Relaxed structures: B4PAsBiSb

In B4PAsBiSb, every B atom was replaced by Al, Ga or In. Each began in the structure of B4PAsBiSb, and the atoms and the lattice relaxed within its symmetry.

B4PAsBiSb (Pm), relaxed in r2SCAN (VASP):
{"group": "Pm", "cell": {"a": 6.153, "b": 3.552, "c": 11.833, "beta": 99.99}, "sites": [["As", "1a", 0.5011, 0, 0.5018], ["As", "1b", 0.0001, 0.5, 0.5019], ["B", "1a", 0.0632, 0, 0.1704], ["B", "1a", 0.3176, 0, 0.9554], ["B", "1a", 0.5658, 0, 0.6784], ["B", "1a", 0.8154, 0, 0.4478], ["B", "1b", 0.0525, 0.5, 0.6768], ["B", "1b", 0.315, 0.5, 0.4433], ["B", "1b", 0.5498, 0.5, 0.1691], ["B", "1b", 0.818, 0.5, 0.951], ["Bi", "1a", 0.2508, 0, 0.7531], ["Bi", "1a", 0.7485, 0, 0.2463], ["P", "1a", 0.0028, 0, 0.0044], ["P", "1b", 0.5001, 0.5, 0.0046], ["Sb", "1b", 0.2483, 0.5, 0.2445], ["Sb", "1b", 0.7508, 0.5, 0.7512]]}

Al4PAsBiSb (Pm), relaxed in r2SCAN (VASP):
{"group": "Pm", "cell": {"a": 7.234, "b": 4.181, "c": 13.933, "beta": 100.0}, "sites": [["Al", "1a", 0.0614, 0, 0.173], ["Al", "1a", 0.317, 0, 0.9523], ["Al", "1a", 0.5638, 0, 0.6795], ["Al", "1a", 0.815, 0, 0.4463], ["Al", "1b", 0.0556, 0.5, 0.6784], ["Al", "1b", 0.3151, 0.5, 0.4438], ["Al", "1b", 0.5536, 0.5, 0.1719], ["Al", "1b", 0.8171, 0.5, 0.9501], ["As", "1a", 0.4997, 0, 0.4997], ["As", "1b", 0.9998, 0.5, 0.4992], ["Bi", "1a", 0.2518, 0, 0.7549], ["Bi", "1a", 0.7498, 0, 0.249], ["P", "1a", 0, 0, 0.9998], ["P", "1b", 0.4996, 0.5, 0.9993], ["Sb", "1b", 0.2493, 0.5, 0.2484], ["Sb", "1b", 0.7513, 0.5, 0.7545]]}

Al4PAsBiSb (Pm), relaxed in PBEsol (VASP):
{"group": "Pm", "cell": {"a": 7.23, "b": 4.175, "c": 13.921, "beta": 100.01}, "sites": [["Al", "1a", 0.0613, 0, 0.1724], ["Al", "1a", 0.3173, 0, 0.9532], ["Al", "1a", 0.5637, 0, 0.6795], ["Al", "1a", 0.8149, 0, 0.4465], ["Al", "1b", 0.0551, 0.5, 0.6783], ["Al", "1b", 0.3151, 0.5, 0.4438], ["Al", "1b", 0.553, 0.5, 0.1713], ["Al", "1b", 0.8174, 0.5, 0.9507], ["As", "1a", 0.4995, 0, 0.4994], ["As", "1b", 0.9999, 0.5, 0.4989], ["Bi", "1a", 0.2522, 0, 0.7557], ["Bi", "1a", 0.7502, 0, 0.2492], ["P", "1a", 0.9998, 0, 0.9991], ["P", "1b", 0.4995, 0.5, 0.9986], ["Sb", "1b", 0.2494, 0.5, 0.2484], ["Sb", "1b", 0.7516, 0.5, 0.7551]]}

Ga4PAsBiSb (Pm), relaxed in r2SCAN (VASP):
{"group": "Pm", "cell": {"a": 7.224, "b": 4.179, "c": 13.897, "beta": 100.06}, "sites": [["As", "1a", 0.5006, 0, 0.5005], ["As", "1b", 0.0005, 0.5, 0.4999], ["Bi", "1a", 0.2523, 0, 0.7543], ["Bi", "1a", 0.7488, 0, 0.2481], ["Ga", "1a", 0.0619, 0, 0.1733], ["Ga", "1a", 0.3163, 0, 0.9526], ["Ga", "1a", 0.5657, 0, 0.6801], ["Ga", "1a", 0.8153, 0, 0.4459], ["Ga", "1b", 0.0557, 0.5, 0.6787], ["Ga", "1b", 0.3155, 0.5, 0.443], ["Ga", "1b", 0.5518, 0.5, 0.172], ["Ga", "1b", 0.8166, 0.5, 0.9498], ["P", "1a", 0.9999, 0, 0.0007], ["P", "1b", 0.499, 0.5, 0.0001], ["Sb", "1b", 0.2483, 0.5, 0.2473], ["Sb", "1b", 0.7518, 0.5, 0.7536]]}

Ga4PAsBiSb (Pm), relaxed in PBEsol (VASP):
{"group": "Pm", "cell": {"a": 7.217, "b": 4.159, "c": 13.862, "beta": 100.01}, "sites": [["As", "1a", 0.4998, 0, 0.4997], ["As", "1b", 0.0002, 0.5, 0.499], ["Bi", "1a", 0.2521, 0, 0.7549], ["Bi", "1a", 0.7501, 0, 0.249], ["Ga", "1a", 0.0616, 0, 0.1728], ["Ga", "1a", 0.3173, 0, 0.9534], ["Ga", "1a", 0.5642, 0, 0.6795], ["Ga", "1a", 0.8151, 0, 0.4473], ["Ga", "1b", 0.0537, 0.5, 0.6779], ["Ga", "1b", 0.3154, 0.5, 0.4436], ["Ga", "1b", 0.5516, 0.5, 0.1713], ["Ga", "1b", 0.8177, 0.5, 0.9503], ["P", "1a", 0.0005, 0, 0.0001], ["P", "1b", 0.4999, 0.5, 0.9994], ["Sb", "1b", 0.2493, 0.5, 0.2477], ["Sb", "1b", 0.7515, 0.5, 0.754]]}

In4PAsBiSb (Pm), relaxed in r2SCAN (VASP):
{"group": "Pm", "cell": {"a": 7.741, "b": 4.473, "c": 14.913, "beta": 100.02}, "sites": [["As", "1a", 0.4994, 0, 0.5], ["As", "1b", 0.0001, 0.5, 0.4992], ["Bi", "1a", 0.2519, 0, 0.755], ["Bi", "1a", 0.7501, 0, 0.2493], ["In", "1a", 0.0621, 0, 0.1739], ["In", "1a", 0.3169, 0, 0.9519], ["In", "1a", 0.5645, 0, 0.6804], ["In", "1a", 0.8145, 0, 0.446], ["In", "1b", 0.0553, 0.5, 0.6789], ["In", "1b", 0.3149, 0.5, 0.4428], ["In", "1b", 0.5534, 0.5, 0.1725], ["In", "1b", 0.817, 0.5, 0.9493], ["P", "1a", 0.9997, 0, 0.9993], ["P", "1b", 0.4996, 0.5, 0.9986], ["Sb", "1b", 0.2493, 0.5, 0.2484], ["Sb", "1b", 0.7513, 0.5, 0.7545]]}

In4PAsBiSb (Pm), relaxed in PBEsol (VASP):
{"group": "Pm", "cell": {"a": 7.714, "b": 4.445, "c": 14.844, "beta": 99.99}, "sites": [["As", "1a", 0.4992, 0, 0.4992], ["As", "1b", 0.0003, 0.5, 0.4984], ["Bi", "1a", 0.2526, 0, 0.7556], ["Bi", "1a", 0.7506, 0, 0.2501], ["In", "1a", 0.0613, 0, 0.1734], ["In", "1a", 0.3171, 0, 0.9528], ["In", "1a", 0.564, 0, 0.6797], ["In", "1a", 0.8149, 0, 0.4471], ["In", "1b", 0.0545, 0.5, 0.6783], ["In", "1b", 0.3152, 0.5, 0.4432], ["In", "1b", 0.5526, 0.5, 0.172], ["In", "1b", 0.8173, 0.5, 0.9498], ["P", "1a", 0.9997, 0, 0.9988], ["P", "1b", 0.4997, 0.5, 0.998], ["Sb", "1b", 0.2495, 0.5, 0.2487], ["Sb", "1b", 0.7517, 0.5, 0.7548]]}
